Relaxed structures: TiCoNiCu

Films of TiCoNiCu with (110) faces were cut to different thicknesses. Each has the bulk's composition, and bare surfaces. The in-plane lattice was held at the bulk's, and all atoms relaxed.

TiCoNiCu (P4mm), spin-polarized, relaxed in PBEsol:
{"group": "P4mm", "cell": {"a": 2.969, "c": 5.301}, "sites": [["Co", "1b", 0.5, 0.5, 0.6254], ["Cu", "1a", 0, 0, 0.8776], ["Ni", "1b", 0.5, 0.5, 0.1167], ["Ti", "1a", 0, 0, 0.3802]]}

The (110) surface of TiCoNiCu (P4mm), 4.2 Å film, spin-polarized, relaxed in PBEsol:
8
Lattice="5.301 0 0 0 4.199 0 0 0 15.1018" pbc="T T F"
Cu 0.655 2.099 6.279
Ti 3.286 2.099 6.39
Co 1.991 0 6.845
Ni 4.67 0 6.77
Co 1.991 2.099 8.257
Ni 4.67 2.099 8.332
Ti 3.286 0 8.712
Cu 0.655 0 8.823

The (110) surface of TiCoNiCu (P4mm), 6.3 Å film, spin-polarized, relaxed in PBEsol:
12
Lattice="5.301 0 0 0 4.199 0 0 0 17.2036" pbc="T T F"
Cu 0.66 2.099 6.524
Ti 3.279 2.099 6.474
Ni 4.674 0 6.586
Co 1.977 0 6.666
Cu 0.636 0 8.602
Ti 3.312 0 8.602
Co 2.028 2.099 8.602
Ni 4.651 2.099 8.602
Co 1.977 0 10.537
Ni 4.674 0 10.617
Cu 0.66 2.099 10.679
Ti 3.279 2.099 10.729

The (110) surface of TiCoNiCu (P4mm), 8.4 Å film, spin-polarized, relaxed in PBEsol:
16
Lattice="5.301 0 0 0 4.199 0 0 0 19.3053" pbc="T T F"
Cu 0.662 2.099 6.301
Ti 3.269 2.099 6.367
Ni 4.726 0 6.719
Co 1.927 0 6.788
Co 2.007 2.099 8.374
Ni 4.663 2.099 8.364
Ti 3.297 0 8.638
Cu 0.652 0 8.878
Cu 0.652 2.099 10.427
Ti 3.297 2.099 10.667
Co 2.007 0 10.931
Ni 4.663 0 10.942
Co 1.927 2.099 12.517
Ni 4.726 2.099 12.587
Ti 3.269 0 12.939
Cu 0.662 0 13.004
